Crystal record: CaZnRh4O8 (F-43m)

This crystal was modelled from MgRh2O4 (Fd-3m) by replacing 50% of the Mg by Zn in an ordered pattern, then replacing Mg by Ca.

The geometry is from PBE (VASP, 520 eV cutoff) under symmetry constraints. Values from the machine-learned potential MACE-MPA-0 follow a separate relaxation.

Computing times, on virtual CPUs of a shared server
Method | k-points | One run
PBE (VASP) | 7×7×7 | 2.5 min on 2 CPUs
MACE-MPA-0 | n/a | under 1 s on 1 CPU
One run is the wall time to compute the 14-atom cell from scratch, at fixed geometry with those k-points, plus any analysis of its bands, orbitals and charges, which differs between methods.

The crystal is cubic (F-43m). Its primitive cell in fractional coordinates:
a, b, c = 6.219, 6.219, 6.219 Å; α, β, γ = 60°, 60°, 60°
O 0.887 0.339 0.887
O 0.3561 0.3561 0.9318
O 0.3561 0.3561 0.3561
O 0.9318 0.3561 0.3561
O 0.887 0.887 0.887
O 0.339 0.887 0.887
O 0.3561 0.9318 0.3561
O 0.887 0.887 0.339
Zn 0.75 0.75 0.75
Ca 0.5 0.5 0.5
Rh 0.1256 0.1256 0.6231
Rh 0.1256 0.6231 0.1256
Rh 0.6231 0.1256 0.1256
Rh 0.1256 0.1256 0.1256

Ca has 4 O at 2.19 Å; Zn has 4 O at 2.09 Å; Rh has 6 O at 2.04 to 2.10 Å.

Band gap (eV): PBE gives 0.78
Formation energy (eV/atom): PBE gives −1.166, MACE-MPA-0 gives −1.279
Volume per atom (Å³): PBE gives 12.15, MACE-MPA-0 gives 12.28
Bulk modulus (GPa): MACE-MPA-0 gives 150
Harmonic-mean electron mass (m_e): PBE gives 0.688
Harmonic-mean hole mass (m_e): PBE gives 3.81

In PBE the gap is indirect; the valence edge is mainly Rh d and O p.

At 0 K, MACE-MPA-0 finds no imaginary vibration at the zone centre.